Relaxed structures: Rb2SnBr6

Biaxial strain was applied to Rb2SnBr6 in the (110) plane. Positive strain is tensile. Indices refer to the conventional cell of the ordered crystal (Fm-3m). The atoms and the rest of the lattice relaxed, so that the only stress is the imposed one.

Rb2SnBr6 (Fm-3m), relaxed in LDA (SIESTA):
{"group": "Fm-3m", "cell": {"a": 10.247}, "sites": [["Br", "24e", 0, 0, 0.2549], ["Rb", "8c", 0.25, 0.25, 0.25], ["Sn", "4a", 0, 0, 0]]}

Rb2SnBr6 (Fm-3m), -1.5% biaxial strain in the (110) plane, relaxed in PBEsol (VASP):
{"group": "Immm", "cell": {"a": 7.402, "b": 7.603, "c": 10.467}, "sites": [["Br", "4i", 0, 0, 0.2494], ["Br", "8n", 0.2489, 0.2442, 0], ["Rb", "4j", 0, 0.5, 0.2482], ["Sn", "2a", 0, 0, 0]]}

Rb2SnBr6 (Fm-3m), -1.5% biaxial strain in the (110) plane, relaxed in r2SCAN (VASP):
{"group": "Immm", "cell": {"a": 7.485, "b": 7.685, "c": 10.585}, "sites": [["Br", "4i", 0, 0, 0.2467], ["Br", "8n", 0.2463, 0.2416, 0], ["Rb", "4j", 0, 0.5, 0.2481], ["Sn", "2a", 0, 0, 0]]}

Rb2SnBr6 (Fm-3m), -1.5% biaxial strain in the (110) plane, relaxed in LDA (SIESTA):
{"group": "Immm", "cell": {"a": 7.137, "b": 7.341, "c": 10.093}, "sites": [["Br", "4i", 0, 0, 0.2579], ["Br", "8n", 0.2435, 0.2469, 0.5], ["Rb", "4j", 0, 0.5, 0.2485], ["Sn", "2a", 0, 0, 0]]}

Rb2SnBr6 (Fm-3m), +1.5% biaxial strain in the (110) plane, relaxed in PBEsol (VASP):
{"group": "Immm", "cell": {"a": 7.448, "b": 7.627, "c": 10.786}, "sites": [["Br", "4i", 0, 0, 0.2433], ["Br", "8n", 0.2478, 0.2435, 0], ["Rb", "4j", 0, 0.5, 0.2486], ["Sn", "2a", 0, 0, 0]]}

Rb2SnBr6 (Fm-3m), +1.5% biaxial strain in the (110) plane, relaxed in r2SCAN (VASP):
{"group": "Immm", "cell": {"a": 7.534, "b": 7.713, "c": 10.907}, "sites": [["Br", "4i", 0, 0, 0.2407], ["Br", "8n", 0.245, 0.2408, 0], ["Rb", "4j", 0, 0.5, 0.2485], ["Sn", "2a", 0, 0, 0]]}

Rb2SnBr6 (Fm-3m), +1.5% biaxial strain in the (110) plane, relaxed in LDA (SIESTA):
{"group": "Immm", "cell": {"a": 7.167, "b": 7.355, "c": 10.401}, "sites": [["Br", "4i", 0, 0, 0.2521], ["Br", "8n", 0.2437, 0.2469, 0.5], ["Rb", "4j", 0, 0.5, 0.2486], ["Sn", "2a", 0, 0, 0]]}

Rb2SnBr6 (Fm-3m), +3% biaxial strain in the (110) plane, relaxed in PBEsol (VASP):
{"group": "Immm", "cell": {"a": 7.397, "b": 7.74, "c": 10.946}, "sites": [["Br", "4i", 0, 0, 0.2404], ["Br", "8n", 0.2489, 0.2405, 0], ["Rb", "4j", 0, 0.5, 0.2483], ["Sn", "2a", 0, 0, 0]]}

Rb2SnBr6 (Fm-3m), +3% biaxial strain in the (110) plane, relaxed in r2SCAN (VASP):
{"group": "Immm", "cell": {"a": 7.483, "b": 7.827, "c": 11.068}, "sites": [["Br", "4i", 0, 0, 0.2378], ["Br", "8n", 0.2461, 0.2379, 0], ["Rb", "4j", 0, 0.5, 0.2479], ["Sn", "2a", 0, 0, 0]]}

Rb2SnBr6 (Fm-3m), +3% biaxial strain in the (110) plane, relaxed in LDA (SIESTA):
{"group": "Immm", "cell": {"a": 7.111, "b": 7.463, "c": 10.555}, "sites": [["Br", "4i", 0, 0, 0.2494], ["Br", "8n", 0.2429, 0.2491, 0.5], ["Rb", "4j", 0, 0.5, 0.2474], ["Sn", "2a", 0, 0, 0]]}

Rb2SnBr6 (Fm-3m), +3% biaxial strain in the (110) plane, other dimensions held, relaxed in PBEsol (VASP):
{"group": "Immm", "cell": {"a": 7.514, "b": 7.74, "c": 10.946}, "sites": [["Br", "4i", 0, 0, 0.2402], ["Br", "8n", 0.246, 0.2402, 0], ["Rb", "4j", 0, 0.5, 0.2492], ["Sn", "2a", 0, 0, 0]]}

Rb2SnBr6 (Fm-3m), +3% biaxial strain in the (110) plane, other dimensions held, relaxed in r2SCAN (VASP):
{"group": "Immm", "cell": {"a": 7.599, "b": 7.827, "c": 11.068}, "sites": [["Br", "4i", 0, 0, 0.2377], ["Br", "8n", 0.2433, 0.2377, 0], ["Rb", "4j", 0, 0.5, 0.249], ["Sn", "2a", 0, 0, 0]]}

Rb2SnBr6 (Fm-3m), +3% biaxial strain in the (110) plane, other dimensions held, relaxed in LDA (SIESTA):
{"group": "Immm", "cell": {"a": 7.246, "b": 7.463, "c": 10.555}, "sites": [["Br", "4i", 0, 0, 0.2494], ["Br", "8n", 0.2454, 0.2499, 0.5], ["Rb", "4j", 0, 0.5, 0.2481], ["Sn", "2a", 0, 0, 0]]}
